Crystal record: Li9Mg2ZnO3 (P-3m1)

This crystal was built from Ca3MgO (Pm-3m) by replacing Ca by Li, then replacing 33.3% of the Mg by Co in an ordered pattern, then replacing Co by Zn.

How was it computed?
We optimised the atoms and lattice with plane-wave r2SCAN in our DFT code, keeping the symmetry. We then ran the hybrid HSE06 (VASP) on the result. For comparison we relaxed it with PBEsol (our DFT code).

Computing times, on virtual CPUs of a shared AMD EPYC server
Method | k-points | One run
r2SCAN (our DFT code) | 7×7×5 | 30 s on 1 CPU
PBEsol (our DFT code) | 7×7×5 | 29 s on 1 CPU
r2SCAN (our DFT code, second run) | 7×7×5 | 48 s on 1 CPU
HSE06 (VASP) | 8×8×6 | not given
One run is the wall time to compute the 15-atom cell from scratch, at fixed geometry with those k-points, plus any analysis of its bands, orbitals and charges, which differs between methods. HSE06 (VASP) takes its exact exchange from every second k-point along each axis.

HSE06 tends to make a metal's bands too wide and its moments too large, so a GGA is often nearer to measurement. The density of states is a broadened average over interpolated bands, and can be 20% or more from the value at the Fermi level itself.

Where are the atoms?
The crystal is trigonal (P-3m1). Its primitive cell in POSCAR format:
Li9Mg2ZnO3
1.0
4.0496 0 4.0496
0 4.0496 4.0496
-4.0288 -4.0288 4.0288
O Zn Mg Li
3 1 2 9
Direct
0.3333 0.3333 0.8328
0.6667 0.6667 0.1672
0 0 0.5
0 0 0
0.3333 0.3333 0.3552
0.6667 0.6667 0.6448
0 0.5 0
0.3226 0.8387 0.3192
0.6774 0.1613 0.6808
0.5 0 0
0.8387 0.3226 0.3192
0.1613 0.6774 0.6808
0.1613 0.1613 0.6808
0.5 0.5 0
0.8387 0.8387 0.3192

What is known of its stability?
At 0 K, PBEsol finds no imaginary vibration at the zone centre.

What does the calculation predict?
Property | Method and value
Formation energy (eV/atom) | r2SCAN gives −0.834, PBEsol gives −0.836
Volume per atom (Å³) | r2SCAN gives 13.21, PBEsol gives 13.01
Density of states within 0.4 eV of E_F (states/eV per atom) | r2SCAN gives 0.39, HSE06 gives 0.35, PBEsol gives 0.39
Highest phonon at Γ (cm⁻¹) | PBEsol gives 458

It has no band gap in r2SCAN. It has none in HSE06 either. The hybrid HSE06 in our DFT code has no result, as its electronic state failed the program's own checks.